Relaxed structures: WAlO4

In WAlO4, one W atom in 8 was replaced by Ag or Pb. All runs used one cell of 48 atoms, in which the atoms and the lattice relaxed.

Ag substituting for W in WAlO4 (C2/m), 1 in 8, spin-polarized, relaxed in HSE06:
48
Lattice="0.2063 5.78 -4.5775 -0.2063 5.78 4.5775 9.1494 0 -0.0464" pbc="T T T"
O 8.464 5.784 -3.729
O 3.71 6.06 -3.577
O 1.551 4.318 -3.226
O 6.13 7.212 -3.243
O 1.51 7.286 -3.195
O 6.171 4.358 -3.109
Al 7.088 5.756 -2.444
Al 6.904 2.921 -2.313
Al 6.94 8.649 -2.326
Al 2.302 5.8 -2.242
O 3.267 4.342 -1.439
O 7.847 4.336 -1.399
O 3.237 7.211 -1.382
O 7.855 7.196 -1.436
O 1.068 2.899 -1.015
O 5.611 8.398 -1.043
O 1.05 8.654 -1.018
O 5.493 2.921 -0.9
O 5.513 5.737 -0.877
O 0.934 5.773 -0.91
W 4.575 1.294 -0.023
W 0 1.573 0
W 0 4.209 0
W 4.575 4.364 -0.023
W 0 7.335 0
W 4.575 7.343 -0.023
W 0 9.972 0
Ag 4.575 10.135 -0.023
O 3.637 5.737 0.831
O 3.656 2.921 0.853
O 8.216 5.773 0.864
O 8.082 2.899 0.969
O 3.538 8.398 0.996
O 8.099 8.654 0.972
O 5.912 7.211 1.335
O 1.302 4.336 1.352
O 5.882 4.342 1.392
O 1.294 7.196 1.39
Al 6.848 5.8 2.195
Al 2.245 2.921 2.266
Al 2.21 8.649 2.28
Al 2.062 5.756 2.397
O 2.978 4.358 3.063
O 7.64 7.286 3.149
O 7.599 4.318 3.179
O 3.019 7.212 3.196
O 5.44 6.06 3.53
O 0.685 5.784 3.682

Ag substituting for W in WAlO4 (C2/m), 1 in 8, spin-polarized, relaxed in PBEsol:
48
Lattice="0.2014 5.7805 -4.5874 -0.2014 5.7805 4.5874 9.1703 0 -0.0357" pbc="T T T"
O 8.472 5.783 -3.72
O 3.697 6.052 -3.563
O 1.549 4.322 -3.229
O 6.138 7.214 -3.244
O 1.51 7.284 -3.199
O 6.176 4.357 -3.108
Al 7.083 5.761 -2.424
Al 6.914 2.915 -2.307
Al 6.955 8.655 -2.324
Al 2.304 5.798 -2.245
O 3.269 4.344 -1.433
O 7.856 4.339 -1.391
O 3.24 7.209 -1.376
O 7.867 7.198 -1.429
O 1.07 2.898 -1.02
O 5.629 8.41 -1.049
O 1.054 8.656 -1.025
O 5.509 2.915 -0.902
O 5.535 5.74 -0.889
O 0.937 5.773 -0.916
W 4.585 1.284 -0.018
W 0 1.564 0
W 0 4.211 0
W 4.585 4.362 -0.018
W 0 7.33 0
W 4.585 7.345 -0.018
W 0 9.979 0
Ag 4.585 10.143 -0.018
O 3.662 2.915 0.866
O 3.635 5.74 0.853
O 8.234 5.773 0.88
O 8.1 2.898 0.984
O 3.542 8.41 1.014
O 8.116 8.656 0.99
O 5.93 7.209 1.341
O 1.315 4.339 1.355
O 5.901 4.344 1.397
O 1.303 7.198 1.393
Al 6.866 5.798 2.209
Al 2.256 2.915 2.272
Al 2.215 8.655 2.288
Al 2.087 5.761 2.389
O 2.995 4.357 3.072
O 7.622 4.322 3.193
O 3.033 7.214 3.209
O 7.66 7.284 3.163
O 5.473 6.052 3.527
O 0.698 5.783 3.684

Ag substituting for W in WAlO4 (C2/m), 1 in 8, spin-polarized, relaxed in r2SCAN:
48
Lattice="0.2001 5.79 -4.5827 -0.2001 5.79 4.5827 9.1584 0 -0.0336" pbc="T T T"
O 8.459 5.794 -3.712
O 3.697 6.063 -3.565
O 1.55 4.328 -3.227
O 6.129 7.223 -3.237
O 1.509 7.297 -3.196
O 6.172 4.365 -3.097
Al 7.078 5.768 -2.421
Al 6.906 2.923 -2.302
Al 6.943 8.666 -2.319
Al 2.302 5.809 -2.243
O 7.847 4.345 -1.387
O 3.268 4.35 -1.437
O 3.237 7.224 -1.378
O 7.856 7.209 -1.426
O 1.073 2.903 -1.022
O 5.62 8.422 -1.043
O 1.054 8.67 -1.027
O 5.505 2.923 -0.898
O 5.527 5.748 -0.88
O 0.939 5.782 -0.917
W 4.579 1.288 -0.017
W 0 1.57 0
W 0 4.215 0
W 4.579 4.369 -0.017
W 0 7.345 0
W 4.579 7.359 -0.017
W 0 9.992 0
Ag 4.579 10.157 -0.017
O 3.632 5.748 0.847
O 3.654 2.923 0.864
O 8.219 5.782 0.884
O 8.085 2.903 0.988
O 3.538 8.422 1.009
O 8.104 8.67 0.994
O 5.921 7.224 1.344
O 1.311 4.345 1.354
O 5.89 4.35 1.403
O 1.302 7.209 1.392
Al 6.856 5.809 2.21
Al 2.253 2.923 2.268
Al 2.215 8.666 2.285
Al 2.08 5.768 2.387
O 2.986 4.365 3.063
O 7.608 4.328 3.193
O 3.03 7.223 3.203
O 7.649 7.297 3.162
O 5.462 6.063 3.531
O 0.699 5.794 3.678

Pb substituting for W in WAlO4 (C2/m), 1 in 8, relaxed in HSE06:
48
Lattice="0.1802 5.8024 -4.5558 -0.1802 5.8024 4.5558 9.1114 0 0.004" pbc="T T T"
O 3.758 6.001 -3.59
O 8.244 5.813 -3.539
O 1.541 4.361 -3.211
O 1.463 7.253 -3.169
O 6.059 7.285 -3.178
O 6.152 4.335 -3.091
Al 2.436 5.825 -2.314
Al 2.276 2.883 -2.233
Al 6.86 5.796 -2.245
Al 2.254 8.709 -2.208
O 3.276 4.319 -1.407
O 7.82 4.38 -1.361
O 7.795 7.214 -1.368
O 3.206 7.259 -1.356
O 5.657 2.915 -0.987
O 1.074 5.793 -1.01
O 5.562 8.48 -0.961
O 0.929 2.909 -0.899
O 5.478 5.777 -0.881
O 0.884 8.697 -0.902
W 0 1.329 0
W 4.556 1.638 0.002
W 4.556 4.19 0.002
W 0 4.481 0
W 0 7.117 0
W 4.556 7.25 0.002
Pb 4.556 10.216 0.002
W 0 10.287 0
O 8.182 2.909 0.903
O 3.633 5.777 0.885
O 8.228 8.697 0.906
O 3.455 2.915 0.991
O 8.037 5.793 1.014
O 3.55 8.48 0.965
O 5.835 4.319 1.412
O 1.292 4.38 1.365
O 1.316 7.214 1.372
O 5.905 7.259 1.36
Al 6.836 2.883 2.237
Al 2.251 5.796 2.249
Al 6.857 8.709 2.212
Al 6.675 5.825 2.318
O 2.959 4.335 3.095
O 7.571 4.361 3.215
O 3.052 7.285 3.182
O 7.648 7.253 3.173
O 0.868 5.813 3.543
O 5.354 6.001 3.594

Pb substituting for W in WAlO4 (C2/m), 1 in 8, relaxed in PBEsol:
48
Lattice="0.1757 5.8176 -4.5676 -0.1757 5.8176 4.5676 9.1359 0 0.014" pbc="T T T"
O 3.761 6.029 -3.591
O 8.261 5.829 -3.533
O 1.544 4.374 -3.218
O 1.464 7.272 -3.174
O 6.075 7.305 -3.179
O 6.173 4.345 -3.084
Al 2.436 5.839 -2.314
Al 2.283 2.892 -2.237
Al 6.878 5.815 -2.242
Al 2.258 8.727 -2.215
O 3.285 4.337 -1.41
O 7.839 4.387 -1.359
O 7.816 7.236 -1.364
O 3.211 7.279 -1.358
O 5.677 2.926 -0.983
O 1.078 5.809 -1.013
O 5.59 8.49 -0.972
O 0.934 2.917 -0.902
O 5.498 5.788 -0.879
O 0.884 8.721 -0.905
W 0 1.337 0
W 4.568 1.634 0.007
W 4.568 4.203 0.007
W 0 4.489 0
W 0 7.141 0
W 4.568 7.263 0.007
Pb 4.568 10.232 0.007
W 0 10.312 0
O 8.202 2.917 0.916
O 3.638 5.788 0.893
O 8.252 8.721 0.919
O 3.459 2.926 0.997
O 8.058 5.809 1.027
O 3.545 8.49 0.986
O 5.851 4.337 1.424
O 1.297 4.387 1.373
O 1.32 7.236 1.378
O 5.924 7.279 1.372
Al 6.878 8.727 2.229
Al 6.853 2.892 2.251
Al 2.258 5.815 2.256
Al 6.7 5.839 2.328
O 2.963 4.345 3.098
O 7.592 4.374 3.232
O 3.061 7.305 3.193
O 7.671 7.272 3.188
O 0.875 5.829 3.547
O 5.375 6.029 3.605

Pb substituting for W in WAlO4 (C2/m), 1 in 8, relaxed in r2SCAN:
48
Lattice="0.1768 5.8177 -4.5629 -0.1768 5.8177 4.5629 9.1254 0 0.0116" pbc="T T T"
O 3.755 6.021 -3.587
O 8.249 5.829 -3.53
O 1.544 4.373 -3.215
O 1.464 7.273 -3.17
O 6.067 7.303 -3.175
O 6.163 4.347 -3.086
Al 2.435 5.84 -2.314
Al 2.282 2.891 -2.24
Al 6.869 5.813 -2.241
Al 2.256 8.731 -2.212
O 3.281 4.334 -1.411
O 7.829 4.389 -1.359
O 7.805 7.235 -1.365
O 3.208 7.281 -1.358
O 5.673 2.923 -0.987
O 1.08 5.807 -1.016
O 5.578 8.5 -0.967
O 0.937 2.917 -0.906
O 5.493 5.791 -0.881
O 0.888 8.721 -0.908
W 0 1.335 0
W 4.563 1.637 0.006
W 4.563 4.198 0.006
W 0 4.49 0
W 0 7.138 0
W 4.563 7.265 0.006
Pb 4.563 10.239 0.006
W 0 10.314 0
O 8.188 2.917 0.918
O 3.632 5.791 0.892
O 8.237 8.721 0.919
O 3.452 2.923 0.999
O 8.045 5.807 1.027
O 3.547 8.5 0.978
O 5.844 4.334 1.422
O 1.296 4.389 1.371
O 1.321 7.235 1.376
O 5.917 7.281 1.369
Al 6.869 8.731 2.224
Al 6.843 2.891 2.252
Al 2.256 5.813 2.253
Al 6.69 5.84 2.325
O 2.963 4.347 3.097
O 7.581 4.373 3.227
O 3.058 7.303 3.187
O 7.661 7.273 3.182
O 0.876 5.829 3.541
O 5.371 6.021 3.599
